Relaxed structures: ZrNbMn2

In ZrNbMn2, one Nb atom in 8 was replaced by Ta or W. All runs used one cell of 32 atoms, in which the atoms and the lattice relaxed.

ZrNbMn2 (Fm-3m), spin-polarized, relaxed in r2SCAN+rVV10:
{"group": "Fm-3m", "cell": {"a": 6.211}, "sites": [["Mn", "8c", 0.25, 0.25, 0.25], ["Nb", "4b", 0, 0, 0.5], ["Zr", "4a", 0, 0, 0]]}

Ta substituting for Nb in ZrNbMn2 (Fm-3m), 1 in 8, spin-polarized, relaxed in r2SCAN:
{"group": "Fm-3m", "cell": {"a": 12.455}, "sites": [["Mn", "32f", 0.1249, 0.1249, 0.3751], ["Mn", "32f", 0.125, 0.125, 0.125], ["Nb", "4a", 0, 0, 0], ["Nb", "24d", 0, 0.25, 0.25], ["Ta", "4b", 0, 0, 0.5], ["Zr", "8c", 0.25, 0.25, 0.25], ["Zr", "24e", 0, 0, 0.2504]]}

Ta substituting for Nb in ZrNbMn2 (Fm-3m), 1 in 8, spin-polarized, relaxed in PBEsol:
{"group": "Fm-3m", "cell": {"a": 12.328}, "sites": [["Mn", "32f", 0.1249, 0.1249, 0.3751], ["Mn", "32f", 0.125, 0.125, 0.125], ["Nb", "4a", 0, 0, 0], ["Nb", "24d", 0, 0.25, 0.25], ["Ta", "4b", 0, 0, 0.5], ["Zr", "8c", 0.25, 0.25, 0.25], ["Zr", "24e", 0, 0, 0.2502]]}

Ta substituting for Nb in ZrNbMn2 (Fm-3m), 1 in 8, spin-polarized, relaxed in r2SCAN+rVV10:
{"group": "Fm-3m", "cell": {"a": 12.418}, "sites": [["Mn", "32f", 0.1249, 0.1249, 0.3751], ["Mn", "32f", 0.125, 0.125, 0.125], ["Nb", "4a", 0, 0, 0], ["Nb", "24d", 0, 0.25, 0.25], ["Ta", "4b", 0, 0, 0.5], ["Zr", "8c", 0.25, 0.25, 0.25], ["Zr", "24e", 0, 0, 0.2503]]}

W substituting for Nb in ZrNbMn2 (Fm-3m), 1 in 8, spin-polarized, relaxed in r2SCAN:
{"group": "Fm-3m", "cell": {"a": 12.426}, "sites": [["Mn", "32f", 0.1233, 0.1233, 0.3767], ["Mn", "32f", 0.1253, 0.1253, 0.1253], ["Nb", "4a", 0, 0, 0], ["Nb", "24d", 0, 0.25, 0.25], ["W", "4b", 0, 0, 0.5], ["Zr", "8c", 0.25, 0.25, 0.25], ["Zr", "24e", 0, 0, 0.2506]]}

W substituting for Nb in ZrNbMn2 (Fm-3m), 1 in 8, spin-polarized, relaxed in PBEsol:
{"group": "Fm-3m", "cell": {"a": 12.307}, "sites": [["Mn", "32f", 0.1235, 0.1235, 0.3765], ["Mn", "32f", 0.1253, 0.1253, 0.1253], ["Nb", "4a", 0, 0, 0], ["Nb", "24d", 0, 0.25, 0.25], ["W", "4b", 0, 0, 0.5], ["Zr", "8c", 0.25, 0.25, 0.25], ["Zr", "24e", 0, 0, 0.2507]]}

W substituting for Nb in ZrNbMn2 (Fm-3m), 1 in 8, spin-polarized, relaxed in r2SCAN+rVV10:
{"group": "Fm-3m", "cell": {"a": 12.39}, "sites": [["Mn", "32f", 0.1233, 0.1233, 0.3767], ["Mn", "32f", 0.1253, 0.1253, 0.1253], ["Nb", "4a", 0, 0, 0], ["Nb", "24d", 0, 0.25, 0.25], ["W", "4b", 0, 0, 0.5], ["Zr", "8c", 0.25, 0.25, 0.25], ["Zr", "24e", 0, 0, 0.2506]]}
